Relaxed structures: Ga2AlN3

In Ga2AlN3, every Al atom was replaced by Y or In. Each began in the structure of Ga2AlN3, and the atoms and the lattice relaxed within its symmetry.

Ga2AlN3 (P3m1), relaxed in PBE+SOC (VASP):
{"group": "P3m1", "cell": {"a": 3.182, "c": 7.795}, "sites": [["Al", "1b", "1/3", "2/3", 0.3331], ["Ga", "1a", 0, 0, 0.0028], ["Ga", "1c", "2/3", "1/3", 0.664], ["N", "1a", 0, 0, 0.2571], ["N", "1b", "1/3", "2/3", 0.5767], ["N", "1c", "2/3", "1/3", 0.9163]]}

Ga2AlN3 (P3m1), relaxed in TPSS (VASP):
{"group": "P3m1", "cell": {"a": 3.169, "c": 7.765}, "sites": [["Al", "1b", "1/3", "2/3", 0.3331], ["Ga", "1a", 0, 0, 0.003], ["Ga", "1c", "2/3", "1/3", 0.6639], ["N", "1a", 0, 0, 0.2573], ["N", "1b", "1/3", "2/3", 0.5766], ["N", "1c", "2/3", "1/3", 0.9162]]}

Ga2YN3 (P3m1), relaxed in PBEsol (Quantum ESPRESSO):
{"group": "P3m1", "cell": {"a": 3.338, "c": 8.342}, "sites": [["Ga", "1a", 0, 0, 0.9881], ["Ga", "1c", "2/3", "1/3", 0.6825], ["N", "1a", 0, 0, 0.2205], ["N", "1b", "1/3", "2/3", 0.6087], ["N", "1c", "2/3", "1/3", 0.9167], ["Y", "1b", "1/3", "2/3", 0.3334]]}

Ga2InN3 (P3m1), relaxed in PBE+SOC (VASP):
{"group": "P3m1", "cell": {"a": 3.332, "c": 8.221}, "sites": [["Ga", "1a", 0, 0, 0.9925], ["Ga", "1c", "2/3", "1/3", 0.6771], ["In", "1b", "1/3", "2/3", 0.3346], ["N", "1a", 0, 0, 0.2284], ["N", "1b", "1/3", "2/3", 0.6011], ["N", "1c", "2/3", "1/3", 0.9162]]}

Ga2InN3 (P3m1), relaxed in TPSS (VASP):
{"group": "P3m1", "cell": {"a": 3.316, "c": 8.207}, "sites": [["Ga", "1a", 0, 0, 0.9918], ["Ga", "1c", "2/3", "1/3", 0.6776], ["In", "1b", "1/3", "2/3", 0.3355], ["N", "1a", 0, 0, 0.2268], ["N", "1b", "1/3", "2/3", 0.6023], ["N", "1c", "2/3", "1/3", 0.916]]}
